Relaxed structures: F

In pure F, every F atom was replaced by Cl or Br. Each began in the structure of F, and the atoms and the lattice relaxed within its symmetry.

F (Pbca), relaxed in rVV10 (our DFT code):
{"group": "Pbca", "cell": {"a": 5.858, "b": 5.972, "c": 6.423}, "sites": [["F", "8c", 0.147, 0.6795, 0.5851], ["F", "8c", 0.1484, 0.5674, 0.7835]]}

F (Pbca), relaxed in r2SCAN+D3(BJ) (our DFT code) (doubtful: it relaxed to a cell whose proportions differ from the given one's by over 8%):
{"group": "Pbca", "cell": {"a": 5.768, "b": 6.86, "c": 5.822}, "sites": [["F", "8c", 0.078, 0.2147, 0.3419], ["F", "8c", 0.1663, 0.0953, 0.84]]}

F (Pbca), relaxed in LDA (CP2K):
{"group": "Pbca", "cell": {"a": 5.52, "b": 5.588, "c": 6.212}, "sites": [["F", "8c", 0.1598, 0.6786, 0.584], ["F", "8c", 0.1661, 0.5729, 0.7902]]}

Cl (Pbca), relaxed in rVV10 (our DFT code):
{"group": "Pbca", "cell": {"a": 7.116, "b": 8.149, "c": 7.24}, "sites": [["Cl", "8c", 0.0599, 0.2242, 0.3571], ["Cl", "8c", 0.2013, 0.0543, 0.8602]]}

Cl (Pbca), relaxed in r2SCAN+D3(BJ) (our DFT code):
{"group": "Pbca", "cell": {"a": 7.159, "b": 7.254, "c": 8.428}, "sites": [["Cl", "8c", 0.1589, 0.6872, 0.5742], ["Cl", "8c", 0.1649, 0.566, 0.7884]]}

Cl (Pbca), relaxed in LDA (CP2K):
{"group": "Pbca", "cell": {"a": 6.683, "b": 7.789, "c": 7.075}, "sites": [["Cl", "8c", 0.0589, 0.23, 0.3626], ["Cl", "8c", 0.2127, 0.0406, 0.8652]]}

Br (Pbcm), relaxed in rVV10 (our DFT code):
{"group": "Pbcm", "cell": {"a": 4.135, "b": 8.73, "c": 6.855}, "sites": [["Br", "4d", 0.0993, 0.12, 0.25], ["Br", "4d", 0.4046, 0.6193, 0.75]]}

Br (Pbcm), relaxed in r2SCAN+D3(BJ) (our DFT code):
{"group": "Pbcm", "cell": {"a": 4.175, "b": 8.739, "c": 6.88}, "sites": [["Br", "4d", 0.1095, 0.117, 0.25], ["Br", "4d", 0.3926, 0.6159, 0.75]]}

Br (Pbcm), relaxed in LDA (CP2K):
{"group": "Pbcm", "cell": {"a": 4.052, "b": 8.485, "c": 6.761}, "sites": [["Br", "4d", 0.0316, 0.1177, 0.25], ["Br", "4d", 0.3684, 0.6294, 0.75]]}
